Relaxed structures: MoVS3Te

In MoVS3Te, every Mo atom was replaced by Ti, W or Re. Each began in the structure of MoVS3Te, and the atoms and the lattice relaxed within its symmetry.

ReVS3Te (P3m1), relaxed in PBE+D3(BJ) (GPAW):
{"group": "P3m1", "cell": {"a": 3.185, "c": 12.003}, "sites": [["Re", "1c", "2/3", "1/3", 0.7684], ["S", "1a", 0, 0, 0.8921], ["S", "1c", "2/3", "1/3", 0.1258], ["S", "1c", "2/3", "1/3", 0.369], ["Te", "1a", 0, 0, 0.597], ["V", "1a", 0, 0, 0.2477]]}
